Relaxed structures from a DFT study of Ta on Hf's site in HfSiO4 (I41/amd)

They can include metastable forms and reference structures, such as a clean host or a free molecule. Learned potentials proposed many of the starting structures, and made any amorphous part.

A periodic cell (Hf41O168Si42Ta, atomic moments summing to 0.8 μB), relaxed in r2SCAN:
252
Lattice="-13.1625 0 5.9708 -6.5812 -13.1625 0 3.2906 3.2906 14.927" pbc="T T T"
O -4.492 -8.227 0.335
Si -3.289 -4.935 0.746
O -6.581 -12.739 1.161
O -6.581 -10.315 1.158
O -9.872 -12.734 1.826
O -3.286 -6.15 1.827
O -3.29 -3.719 1.826
Si -6.581 -11.52 2.24
Si -6.581 -4.932 2.24
Hf -3.29 -1.645 2.24
O -7.778 -8.226 2.614
O -5.381 -8.227 2.614
O -5.365 -1.644 2.653
O -1.216 -1.647 2.653
O -11.947 -11.517 3.32
O -7.797 -11.524 3.322
O -7.796 -4.928 3.322
O -5.365 -4.929 3.323
Hf -9.871 -11.517 3.732
Si -6.58 -8.226 3.721
Hf -9.871 -4.936 3.731
Hf -3.291 -4.936 3.732
Si -6.581 -1.644 3.732
O -9.858 -9.441 4.138
O -9.858 -7.012 4.138
O -3.302 -7.012 4.139
O -9.872 -2.861 4.145
O -3.29 -2.862 4.146
O -3.29 -0.429 4.146
O -13.159 -9.443 4.81
O -6.58 -9.443 4.798
O -13.159 -7.01 4.809
O -6.581 -7.01 4.797
O -6.581 -2.859 4.813
O -6.581 -0.428 4.813
O -0.001 -0.432 4.813
Hf -13.161 -11.517 5.225
Hf -6.581 -11.521 5.222
Si -9.866 -8.226 5.22
Hf -13.161 -4.936 5.224
Hf -6.581 -4.932 5.224
Si -9.872 -1.646 5.225
Si -3.29 -1.645 5.225
O -17.666 -11.52 5.637
O -15.235 -11.518 5.638
O -11.087 -11.515 5.637
O -8.654 -11.516 5.639
O -11.087 -4.938 5.636
O -8.654 -4.937 5.638
O -4.507 -4.937 5.638
O -2.075 -4.939 5.637
O -15.23 -8.227 6.303
O -11.083 -8.227 6.299
O -8.651 -8.226 6.301
O -4.51 -8.226 6.302
O -11.088 -1.646 6.305
O -8.655 -1.645 6.305
O -4.507 -1.645 6.305
O -2.075 -1.645 6.306
Si -16.452 -11.519 6.718
Si -9.871 -11.517 6.718
Hf -13.158 -8.227 6.715
Hf -6.581 -8.226 6.714
Si -9.871 -4.937 6.717
Si -3.291 -4.937 6.718
Hf -13.162 -1.649 6.718
Hf -6.581 -1.645 6.719
O -13.161 -10.301 7.131
O -6.581 -10.3 7.126
O -13.162 -6.154 7.129
O -6.579 -6.154 7.128
O -13.162 -3.722 7.13
O -6.579 -3.721 7.131
O -6.58 0.429 7.131
O 0.001 0.43 7.13
O -16.449 -10.304 7.798
O -9.871 -10.301 7.797
O -9.872 -6.154 7.796
O -3.291 -6.152 7.798
O -9.872 -3.721 7.796
O -3.29 -3.721 7.799
O -9.871 0.428 7.798
O -3.291 0.429 7.798
Si -13.162 -11.517 8.211
Si -6.581 -11.515 8.208
Hf -16.449 -8.227 8.197
Hf -9.87 -8.228 8.209
Hf -3.292 -8.226 8.21
Si -13.163 -4.938 8.21
Si -6.58 -4.938 8.21
Hf -9.871 -1.646 8.211
Hf -3.291 -1.646 8.211
O -14.378 -8.227 8.621
O -11.945 -8.227 8.622
O -7.796 -8.227 8.621
O -5.366 -8.226 8.622
O -11.946 -1.648 8.624
O -7.797 -1.646 8.623
O -5.364 -1.645 8.623
O -1.217 -1.645 8.623
O -18.528 -11.524 9.293
O -14.378 -11.518 9.291
O -11.946 -11.517 9.29
O -14.378 -4.937 9.29
O -11.947 -4.937 9.29
O -7.798 -4.938 9.288
O -5.364 -4.938 9.293
O -1.216 1.646 9.288
O 1.216 1.647 9.289
Hf -16.454 -11.517 9.703
Si -13.162 -8.227 9.701
Si -6.581 -8.226 9.703
Hf -9.873 -4.937 9.701
Hf -3.292 -4.936 9.706
Si -13.162 -1.648 9.703
Si -6.58 -1.646 9.703
Si -0.001 -1.645 9.703
Hf -3.291 1.644 9.703
O -16.464 -9.441 10.11
O -9.872 -9.444 10.115
O -9.872 -7.011 10.115
O -3.292 -7.007 10.118
O -9.872 -2.862 10.116
O -3.29 -2.865 10.118
O -9.871 -0.429 10.116
O -3.291 -0.432 10.12
O -13.163 -9.443 10.781
O -6.58 -9.443 10.782
O -13.164 -7.011 10.781
O -6.581 -7.01 10.782
O -13.163 -2.863 10.784
O -6.581 -2.863 10.781
O -6.579 -0.43 10.783
O -0.002 -0.429 10.783
Si -16.457 -8.226 11.192
Si -9.873 -8.227 11.195
Si -3.291 -8.222 11.2
Hf -13.164 -4.937 11.196
Hf -6.586 -4.936 11.197
Si -9.872 -1.646 11.195
Si -3.291 -1.649 11.199
Hf -6.582 1.645 11.196
Hf 0 1.645 11.194
O -17.67 -11.516 11.609
O -15.238 -11.514 11.608
O -11.09 -4.936 11.607
O -8.659 -4.936 11.607
O -4.507 -4.936 11.621
O -2.075 -4.936 11.622
O -4.507 1.644 11.609
O -2.075 1.645 11.608
O 2.074 1.647 11.608
O -15.24 -8.226 12.272
O -11.09 -8.227 12.275
O -8.658 -8.227 12.275
O -4.506 -8.215 12.281
O -4.505 -1.658 12.281
O -2.077 -1.657 12.282
O -11.089 -1.646 12.275
O -8.656 -1.645 12.275
Si -16.454 -11.516 12.688
Hf -13.165 -8.227 12.687
Hf -6.582 -8.226 12.688
Si -9.875 -4.936 12.687
Si -3.291 -4.936 12.699
Hf -13.163 -1.646 12.69
Hf -6.581 -1.646 12.688
Hf 0 -1.646 12.688
Si -3.291 1.645 12.688
O -13.163 -10.3 13.101
O -6.582 -10.302 13.1
O -13.166 -6.153 13.102
O -6.588 -6.151 13.097
O -13.165 -3.72 13.103
O -6.588 -3.72 13.098
O -6.583 0.43 13.101
O 0 0.429 13.1
O -16.454 -10.299 13.769
O -9.873 -10.301 13.767
O -9.875 -6.152 13.767
O -3.29 -6.134 13.806
O -9.875 -3.719 13.767
O -3.291 -3.737 13.806
O -9.871 0.43 13.768
O -3.291 0.429 13.768
Hf -9.874 -8.226 14.18
Hf -3.291 -8.229 14.194
Si -13.166 -4.937 14.183
Si -6.584 -4.936 14.179
Hf -9.873 -1.644 14.18
Hf -3.29 -1.642 14.193
Si -6.582 1.646 14.181
Si 0 1.645 14.181
O -14.381 -8.227 14.593
O -11.949 -8.227 14.594
O -7.8 -8.227 14.593
O -5.368 -8.23 14.592
O -11.947 -1.644 14.594
O -7.799 -1.645 14.593
O -5.368 -1.641 14.592
O -1.213 -1.642 14.593
O -14.382 -4.936 15.265
O -11.949 -4.936 15.261
O -7.803 -4.936 15.258
O -5.379 -4.936 15.262
O -7.799 1.646 15.261
O -5.366 1.646 15.261
O -1.217 1.647 15.26
O 1.216 1.644 15.261
Si -13.165 -8.226 15.673
Si -6.583 -8.227 15.673
Hf -9.875 -4.935 15.671
Ta -3.289 -4.935 15.674
Si -6.582 -1.643 15.673
Hf -9.873 1.647 15.674
Hf -3.291 1.649 15.673
O -16.453 -9.44 16.091
O -9.873 -9.441 16.086
O -9.873 -7.009 16.087
O -9.872 -2.86 16.085
O -3.29 -2.847 16.086
O -9.872 -0.427 16.086
O -3.29 -0.423 16.087
O -13.166 -9.442 16.754
O -13.165 -7.01 16.752
O -6.585 -7.012 16.754
O -13.164 -2.862 16.753
O -6.584 -2.858 16.753
O -6.582 -0.427 16.753
Si -9.872 -8.225 17.167
Hf -13.16 -4.936 17.169
Hf -6.583 -4.936 17.153
Si -9.872 -1.644 17.165
Hf -6.581 1.647 17.167
O -11.086 -4.935 17.578
O -8.654 -4.935 17.576
O -8.656 1.647 17.58
O -4.507 1.647 17.579
O -11.089 -8.226 18.246
O -11.088 -1.645 18.245
O -8.656 -1.645 18.245
O -15.24 -8.215 18.253
Hf -13.163 -8.226 18.66
Si -9.869 -4.936 18.657
Si -9.872 1.646 18.66
O -13.156 -6.151 19.069
O -13.156 -3.72 19.069
O -6.581 2.861 19.072
O -9.872 0.429 19.738
O -9.873 2.862 19.74
Si -13.159 -4.936 20.151
O -11.945 -1.645 20.564

A periodic cell (Hf15O64Si16Ta, charge +1), relaxed in HSE06:
96
Lattice="6.5812 -6.5812 5.9708 6.5812 6.5812 5.9708 -6.5812 -6.5812 5.9708" pbc="T T T"
O 1.21 -1.646 2.65
O -1.209 -1.646 2.65
Si 0 -1.646 3.731
Hf 3.291 1.644 3.733
O 3.308 -2.86 4.153
O 3.308 -0.433 4.153
O 0 -2.856 4.812
O 0 -0.436 4.812
Hf 0.001 -4.94 5.221
Si 3.326 -1.646 5.222
O -4.51 -4.93 5.643
O -2.081 -4.937 5.636
O 2.081 -4.937 5.637
O 4.511 -4.93 5.644
O 2.081 1.644 5.637
O 4.511 1.637 5.644
O 2.126 -1.646 6.313
O 4.584 -1.646 6.282
Si -3.292 -4.936 6.716
Si 3.292 -4.936 6.717
Hf 0.001 -1.647 6.708
Ta 6.58 -1.645 6.717
Si 3.292 1.643 6.717
Hf 6.58 4.934 6.724
O 0 -6.151 7.125
O 6.582 -6.102 7.119
O 0 -3.722 7.132
O 6.582 2.81 7.119
O 6.582 -3.643 7.15
O 6.582 0.351 7.15
O -3.29 -6.146 7.797
O 3.291 -6.147 7.797
O -3.297 -3.718 7.789
O 3.298 -3.717 7.789
O 3.297 0.424 7.789
O 3.29 2.854 7.797
Hf -3.288 -8.227 8.212
Hf 3.289 -8.228 8.209
Si 0.001 -4.939 8.203
Si 6.581 -4.901 8.21
Hf 3.274 -1.646 8.222
Si 6.581 1.609 8.21
O -1.209 -8.228 8.646
O 1.21 -8.228 8.647
O -1.209 -1.646 8.622
O 1.21 -1.646 8.623
O 5.403 -1.647 8.553
O 7.76 -1.647 8.552
O -1.207 -4.947 9.289
O 1.207 -4.947 9.29
O 5.368 -4.92 9.28
O 7.795 -4.92 9.279
O 5.368 1.628 9.28
O 7.795 1.627 9.279
Si 0 -8.228 9.718
Hf 3.292 -4.937 9.7
Si 0 -1.646 9.702
Si 6.582 -1.646 9.686
Hf 3.293 1.645 9.7
Hf 9.871 1.645 9.704
O 3.274 -9.441 10.124
O 3.274 -7.014 10.124
O 3.301 -2.853 10.115
O 9.862 -2.854 10.115
O 3.301 -0.44 10.115
O 9.862 -0.439 10.115
O 0.001 -2.856 10.781
O 6.582 -2.856 10.756
O 0.001 -0.436 10.781
O 6.581 -0.437 10.756
O 0 -9.406 10.851
O 0.001 -7.049 10.851
Hf -0.001 -11.536 11.181
Si 3.256 -8.227 11.193
Hf -0.001 -4.919 11.181
Hf 6.583 -4.934 11.192
Si 3.294 -1.646 11.202
Si 9.87 -1.646 11.2
O 2.071 -4.944 11.614
O 4.5 -4.937 11.606
O 1.997 -8.227 12.254
O 4.455 -8.227 12.285
O 2.076 -1.646 12.272
O 4.506 -1.646 12.279
O 8.657 -1.646 12.278
O 11.087 -1.646 12.271
Si 3.289 -4.938 12.687
Hf 6.583 -1.646 12.685
O 6.581 -6.152 13.103
O 6.581 -3.722 13.096
O 3.284 -6.156 13.76
O 3.291 -3.728 13.768
Hf 3.308 -8.228 14.197
Si 6.582 -4.934 14.174
O 5.374 -4.927 15.259
O 7.789 -4.926 15.26

A periodic cell (Hf15O64Si16Ta, net moment 1 μB), relaxed in HSE06:
96
Lattice="6.5812 -6.5812 5.9708 6.5812 6.5812 5.9708 -6.5812 -6.5812 5.9708" pbc="T T T"
O -1.211 -1.645 2.652
O 1.212 -1.645 2.653
Si 0 -1.644 3.731
Hf 3.289 1.646 3.727
O 3.289 -2.856 4.146
O 3.289 -0.432 4.146
O 0.001 -2.855 4.81
O 0.001 -0.431 4.809
Hf -0.001 -4.932 5.219
Si 3.296 -1.644 5.224
O -4.499 -4.939 5.639
O -2.075 -4.935 5.642
O 2.076 -4.936 5.64
O 4.5 -4.94 5.638
O 2.077 1.648 5.64
O 4.5 1.652 5.637
O 2.08 -1.643 6.301
O 4.502 -1.643 6.3
Si -3.288 -4.936 6.717
Si 3.289 -4.936 6.716
Hf -0.001 -1.643 6.717
Ta 6.584 -1.645 6.718
Si 3.289 1.649 6.716
Hf 6.584 4.939 6.715
O 0.001 -6.15 7.13
O 6.581 -6.146 7.133
O 0.001 -3.724 7.138
O 6.581 -3.723 7.133
O 6.581 0.435 7.134
O 6.581 2.858 7.132
O -3.289 -6.15 7.792
O 3.29 -6.149 7.792
O -3.284 -3.724 7.794
O 3.285 -3.725 7.794
O 3.286 0.438 7.795
O 3.29 2.862 7.792
Hf -3.293 -8.225 8.21
Hf 3.293 -8.224 8.215
Si 0 -4.94 8.211
Si 6.582 -4.929 8.209
Hf 3.294 -1.644 8.199
Si 6.582 1.642 8.209
O -1.21 -8.225 8.64
O 1.211 -8.225 8.639
O -1.214 -1.643 8.626
O 1.214 -1.643 8.625
O 5.391 -1.644 8.578
O 7.773 -1.644 8.58
O -1.21 -4.95 9.292
O 1.211 -4.949 9.291
O 5.369 -4.936 9.286
O 7.794 -4.936 9.288
O 5.369 1.651 9.286
O 7.794 1.651 9.287
Si 0.001 -8.225 9.716
Hf 3.293 -4.935 9.704
Si 0.001 -1.644 9.702
Si 6.582 -1.644 9.687
Hf 3.292 1.648 9.705
Hf 9.871 1.648 9.7
O 3.294 -9.438 10.116
O 3.294 -7.012 10.116
O 3.306 -2.854 10.113
O 9.858 -2.853 10.113
O 3.307 -0.433 10.112
O 9.857 -0.434 10.112
O 0 -9.415 10.824
O 0 -7.035 10.825
O 0 -2.858 10.777
O 6.582 -2.854 10.764
O 0 -0.43 10.777
O 6.582 -0.432 10.763
Hf 0.003 -11.513 11.209
Si 3.286 -8.225 11.194
Hf 0.003 -4.937 11.208
Hf 6.58 -4.936 11.189
Si 3.297 -1.643 11.192
Si 9.867 -1.643 11.193
O 2.082 -4.929 11.61
O 4.506 -4.933 11.612
O 2.08 -8.224 12.269
O 4.503 -8.225 12.27
O 2.081 -1.644 12.265
O 4.508 -1.643 12.273
O 8.656 -1.643 12.275
O 11.083 -1.644 12.267
Si 3.293 -4.932 12.688
Hf 6.58 -1.644 12.686
O 6.582 -6.144 13.107
O 6.583 -3.718 13.1
O 3.296 -6.144 13.765
O 3.292 -3.719 13.763
Hf 3.288 -8.225 14.164
Si 6.582 -4.928 14.182
O 5.372 -4.919 15.263
O 7.792 -4.919 15.262

A periodic cell (Hf15O64Si16Ta, charge -1, net moment 2 μB), relaxed in HSE06:
96
Lattice="6.5812 -6.5812 5.9708 6.5812 6.5812 5.9708 -6.5812 -6.5812 5.9708" pbc="T T T"
O -1.221 -1.656 2.672
O 1.221 -1.656 2.673
Si 0 -1.657 3.735
Hf 3.3 1.643 3.737
O 3.293 -2.863 4.162
O 3.317 -0.44 4.157
O 0 -2.873 4.803
O 0 -0.447 4.818
Hf -0.001 -4.942 5.231
Si 3.312 -1.65 5.245
O -4.499 -4.953 5.641
O 4.499 -4.953 5.64
O 4.492 1.659 5.636
O -2.077 -4.937 5.652
O 2.078 -4.937 5.65
O 2.075 1.638 5.652
O 4.49 -1.657 6.344
O 2.072 -1.643 6.297
Si -3.294 -4.941 6.724
Si 3.294 -4.941 6.724
Hf -0.001 -1.652 6.719
Si 3.292 1.642 6.722
Hf 6.583 4.908 6.716
Ta 6.582 -1.754 6.873
O 6.581 -3.85 7.116
O 0.001 -3.724 7.109
O 6.581 0.448 7.075
O 6.581 -6.225 7.157
O 0.001 -6.149 7.17
O 6.581 2.865 7.168
O -3.285 -6.155 7.799
O 3.285 -6.154 7.799
O -3.315 -3.728 7.798
O 3.315 -3.729 7.798
O 3.282 0.435 7.804
O 3.299 2.854 7.801
Hf -3.283 -8.233 8.221
Hf 3.283 -8.233 8.225
Si 6.582 -5.01 8.224
Si 0 -4.912 8.22
Hf 3.299 -1.648 8.21
Si 6.582 1.608 8.194
O -1.213 -8.285 8.612
O 1.213 -8.285 8.612
O -1.213 -1.652 8.628
O 1.213 -1.652 8.627
O 5.35 -1.615 8.702
O 7.813 -1.615 8.703
O 5.369 -4.973 9.303
O 7.793 -4.973 9.304
O -1.235 -4.835 9.259
O 1.236 -4.835 9.259
O 5.372 1.613 9.29
O 7.79 1.613 9.29
Si 0 -8.197 9.707
Hf 3.281 -4.937 9.712
Si 0 -1.64 9.708
Si 6.581 -1.643 9.749
Hf 3.294 1.642 9.711
Hf 9.869 1.642 9.707
O 3.289 -9.445 10.132
O 3.265 -7.021 10.128
O 3.3 -2.859 10.125
O 9.863 -2.859 10.125
O 3.271 -0.43 10.131
O 9.892 -0.431 10.131
O 0 -6.83 10.504
O 0 -9.373 10.821
O 6.582 -2.873 10.798
O 0 -2.843 10.794
O 0 -0.417 10.771
O 6.582 -0.439 10.83
Hf 0.001 -11.492 11.209
Si 3.27 -8.232 11.215
Hf 0.001 -4.954 11.195
Hf 6.58 -4.949 11.206
Si 3.289 -1.647 11.2
Si 9.873 -1.647 11.201
O 2.089 -4.922 11.608
O 4.507 -4.944 11.624
O 2.09 -8.238 12.313
O 4.51 -8.225 12.267
O 2.082 -1.656 12.281
O 11.08 -1.656 12.282
O 4.503 -1.646 12.274
O 8.66 -1.646 12.275
Si 3.289 -4.939 12.694
Hf 6.58 -1.654 12.717
O 6.582 -6.156 13.122
O 6.582 -3.739 13.097
O 3.3 -6.147 13.775
O 3.282 -3.727 13.771
Hf 3.283 -8.229 14.177
Si 6.581 -4.934 14.19
O 5.368 -4.915 15.263
O 7.795 -4.915 15.263

A periodic cell (Hf15O64Si16Ta, charge +1), relaxed in DD-RSH-CAM:
96
Lattice="6.5812 -6.5812 5.9708 6.5812 6.5812 5.9708 -6.5812 -6.5812 5.9708" pbc="T T T"
O -1.202 -1.646 2.652
O 1.202 -1.646 2.651
Si 0 -1.646 3.731
Hf 3.291 1.644 3.733
O 3.311 -2.853 4.154
O 3.31 -0.44 4.154
O 0 -2.849 4.811
O 0 -0.444 4.811
Hf 0.001 -4.94 5.22
Si 3.331 -1.646 5.221
O -4.502 -4.931 5.644
O -2.088 -4.937 5.637
O 2.089 -4.937 5.638
O 4.503 -4.931 5.646
O 2.089 1.644 5.638
O 4.503 1.638 5.646
O 2.138 -1.646 6.312
O 4.583 -1.646 6.279
Si -3.292 -4.936 6.716
Si 3.292 -4.935 6.717
Hf 0.001 -1.647 6.707
Ta 6.58 -1.645 6.717
Si 3.292 1.643 6.717
Hf 6.58 4.934 6.725
O 0 -6.144 7.126
O 6.582 -6.09 7.121
O 0 -3.73 7.133
O 6.582 2.797 7.12
O 6.582 -3.645 7.153
O 6.582 0.352 7.153
O -3.29 -6.138 7.795
O 3.291 -6.139 7.796
O -3.297 -3.725 7.788
O 3.297 -3.724 7.788
O 3.296 0.432 7.788
O 3.29 2.847 7.795
Hf -3.288 -8.228 8.213
Hf 3.288 -8.228 8.209
Si 0.001 -4.939 8.203
Si 6.581 -4.897 8.211
Hf 3.274 -1.646 8.222
Si 6.581 1.605 8.211
O 7.751 -1.647 8.55
O -1.202 -1.646 8.623
O 1.203 -1.646 8.624
O 5.412 -1.647 8.551
O -1.201 -8.228 8.65
O 1.202 -8.228 8.651
O -1.199 -4.946 9.287
O 1.2 -4.946 9.288
O 5.375 -4.917 9.278
O 7.788 -4.918 9.278
O 5.375 1.625 9.278
O 7.788 1.625 9.278
Si 0 -8.228 9.721
Hf 3.292 -4.937 9.7
Si 0 -1.646 9.702
Si 6.582 -1.646 9.683
Hf 3.293 1.645 9.7
Hf 9.871 1.645 9.704
O 3.271 -9.433 10.125
O 3.271 -7.021 10.125
O 3.3 -2.845 10.116
O 9.863 -2.846 10.116
O 3.3 -0.447 10.117
O 9.863 -0.446 10.116
O 0.001 -2.849 10.779
O 6.582 -2.848 10.753
O 0.001 -0.444 10.779
O 6.581 -0.444 10.753
O 0.001 -9.397 10.854
O 0.001 -7.058 10.854
Hf -0.001 -11.536 11.181
Si 3.251 -8.227 11.193
Hf -0.001 -4.919 11.181
Hf 6.583 -4.934 11.191
Si 3.294 -1.646 11.202
Si 9.869 -1.646 11.201
O 2.079 -4.943 11.615
O 4.493 -4.937 11.608
O 1.999 -8.227 12.251
O 4.443 -8.227 12.284
O 2.083 -1.646 12.271
O 4.499 -1.646 12.278
O 8.665 -1.646 12.277
O 11.08 -1.646 12.27
Si 3.289 -4.938 12.687
Hf 6.583 -1.646 12.686
O 6.581 -6.144 13.104
O 6.581 -3.729 13.097
O 3.285 -6.149 13.758
O 3.291 -3.736 13.766
Hf 3.308 -8.228 14.197
Si 6.582 -4.934 14.173
O 5.382 -4.927 15.258
O 7.781 -4.927 15.259

A periodic cell (Hf15O64Si16Ta, net moment 1 μB), relaxed in DD-RSH-CAM:
96
Lattice="6.5812 -6.5812 5.9708 6.5812 6.5812 5.9708 -6.5812 -6.5812 5.9708" pbc="T T T"
O -1.204 -1.644 2.654
O 1.205 -1.644 2.655
Si 0 -1.644 3.731
Hf 3.29 1.646 3.728
O 3.289 -2.848 4.147
O 3.289 -0.439 4.148
O 0.001 -2.848 4.808
O 0.001 -0.439 4.807
Hf -0.001 -4.932 5.22
Si 3.296 -1.644 5.224
O -4.492 -4.939 5.641
O -2.082 -4.935 5.643
O 2.084 -4.936 5.641
O 4.493 -4.939 5.64
O 2.084 1.648 5.641
O 4.493 1.652 5.64
O 2.087 -1.643 6.299
O 4.495 -1.643 6.298
Si -3.288 -4.936 6.717
Si 3.289 -4.936 6.716
Hf -0.001 -1.643 6.718
Ta 6.584 -1.645 6.717
Si 3.289 1.649 6.716
Hf 6.584 4.938 6.715
O 0.001 -6.143 7.132
O 6.581 -6.139 7.135
O 0.001 -3.732 7.139
O 6.581 -3.731 7.135
O 6.581 0.443 7.135
O 6.581 2.851 7.134
O -3.289 -6.142 7.791
O 3.29 -6.141 7.791
O -3.285 -3.731 7.792
O 3.286 -3.733 7.792
O 3.286 0.445 7.793
O 3.29 2.854 7.791
Hf -3.292 -8.225 8.211
Hf 3.293 -8.224 8.215
Si 0 -4.94 8.211
Si 6.582 -4.929 8.209
Hf 3.294 -1.644 8.197
Si 6.582 1.642 8.209
O -1.203 -8.225 8.643
O 1.204 -8.225 8.642
O -1.206 -1.643 8.627
O 1.207 -1.643 8.627
O 5.399 -1.644 8.578
O 7.765 -1.644 8.579
O -1.202 -4.949 9.29
O 1.204 -4.949 9.289
O 5.376 -4.936 9.285
O 7.787 -4.936 9.286
O 5.377 1.65 9.285
O 7.787 1.65 9.286
Si 0.001 -8.225 9.718
Hf 3.293 -4.935 9.704
Si 0.001 -1.644 9.702
Si 6.582 -1.644 9.685
Hf 3.292 1.648 9.704
Hf 9.872 1.648 9.7
O 3.294 -9.43 10.118
O 3.294 -7.019 10.118
O 3.306 -2.847 10.114
O 9.858 -2.846 10.114
O 3.306 -0.44 10.114
O 9.858 -0.441 10.114
O 0 -9.408 10.825
O 0 -7.042 10.825
O 0 -2.85 10.776
O 6.582 -2.847 10.761
O 0 -0.437 10.776
O 6.582 -0.44 10.76
Hf 0.002 -11.513 11.209
Si 3.286 -8.225 11.194
Hf 0.002 -4.937 11.208
Hf 6.58 -4.936 11.189
Si 3.297 -1.643 11.192
Si 9.866 -1.643 11.193
O 2.089 -4.93 11.612
O 4.499 -4.933 11.613
O 2.087 -8.224 12.268
O 4.496 -8.225 12.268
O 2.089 -1.644 12.264
O 4.501 -1.643 12.271
O 8.663 -1.643 12.273
O 11.075 -1.643 12.265
Si 3.293 -4.932 12.688
Hf 6.581 -1.644 12.687
O 6.582 -6.136 13.109
O 6.582 -3.725 13.102
O 3.296 -6.137 13.763
O 3.292 -3.726 13.762
Hf 3.288 -8.225 14.164
Si 6.582 -4.928 14.182
O 5.379 -4.92 15.261
O 7.785 -4.92 15.26

A periodic cell (Hf15O64Si16Ta, charge -1, net moment 2 μB), relaxed in DD-RSH-CAM:
96
Lattice="6.5812 -6.5812 5.9708 6.5812 6.5812 5.9708 -6.5812 -6.5812 5.9708" pbc="T T T"
O -1.213 -1.656 2.674
O 1.213 -1.656 2.675
Si 0 -1.657 3.736
Hf 3.302 1.644 3.737
O 3.292 -2.856 4.162
O 3.312 -0.448 4.158
O 0 -2.865 4.803
O 0 -0.454 4.817
Hf -0.001 -4.941 5.232
Si 3.306 -1.651 5.244
O -4.492 -4.951 5.643
O 4.492 -4.951 5.643
O 4.484 1.657 5.638
O -2.085 -4.937 5.653
O 2.085 -4.937 5.652
O 2.081 1.638 5.654
O 4.476 -1.657 6.342
O 2.075 -1.645 6.296
Si -3.294 -4.941 6.724
Si 3.294 -4.941 6.724
Hf -0.001 -1.652 6.72
Si 3.291 1.643 6.723
Hf 6.582 4.909 6.716
Ta 6.582 -1.758 6.873
O 6.581 -3.86 7.119
O 0.001 -3.731 7.112
O 6.581 0.464 7.082
O 6.581 -6.221 7.161
O 0.001 -6.14 7.169
O 6.581 2.864 7.169
O -3.286 -6.147 7.798
O 3.286 -6.147 7.798
O -3.312 -3.736 7.797
O 3.312 -3.736 7.797
O 3.283 0.442 7.802
O 3.297 2.847 7.799
Hf -3.285 -8.234 8.22
Hf 3.285 -8.233 8.222
Si 6.582 -5.013 8.225
Si 0 -4.912 8.22
Hf 3.299 -1.648 8.209
Si 6.582 1.617 8.196
O -1.207 -8.278 8.609
O 1.207 -8.277 8.609
O -1.205 -1.651 8.63
O 1.206 -1.651 8.63
O 5.358 -1.626 8.706
O 7.805 -1.626 8.707
O 5.376 -4.975 9.302
O 7.786 -4.974 9.302
O -1.227 -4.843 9.258
O 1.228 -4.843 9.258
O 5.379 1.618 9.289
O 7.783 1.618 9.29
Si 0 -8.193 9.7
Hf 3.28 -4.937 9.711
Si 0 -1.64 9.708
Hf 3.293 1.642 9.711
Hf 9.869 1.642 9.708
Si 6.581 -1.646 9.751
O 3.289 -9.438 10.133
O 3.269 -7.029 10.129
O 3.297 -2.853 10.126
O 9.866 -2.852 10.126
O 3.274 -0.437 10.132
O 9.889 -0.438 10.132
O 0 -6.837 10.501
O 0 -9.363 10.811
O 6.582 -2.867 10.801
O 0 -2.836 10.792
O 0 -0.424 10.769
O 6.582 -0.446 10.828
Hf 0.001 -11.491 11.209
Si 3.276 -8.232 11.214
Hf 0.001 -4.958 11.197
Hf 6.581 -4.949 11.207
Si 3.289 -1.648 11.199
Si 9.874 -1.648 11.2
O 2.097 -4.924 11.61
O 4.5 -4.943 11.626
O 2.105 -8.238 12.312
O 4.507 -8.226 12.266
O 2.089 -1.656 12.279
O 11.073 -1.655 12.28
O 4.495 -1.646 12.271
O 8.668 -1.647 12.272
Si 3.29 -4.939 12.694
Hf 6.581 -1.653 12.716
O 6.582 -6.148 13.124
O 6.582 -3.745 13.101
O 3.299 -6.139 13.773
O 3.284 -3.734 13.77
Hf 3.283 -8.229 14.177
Si 6.581 -4.934 14.191
O 5.375 -4.917 15.262
O 7.788 -4.917 15.262
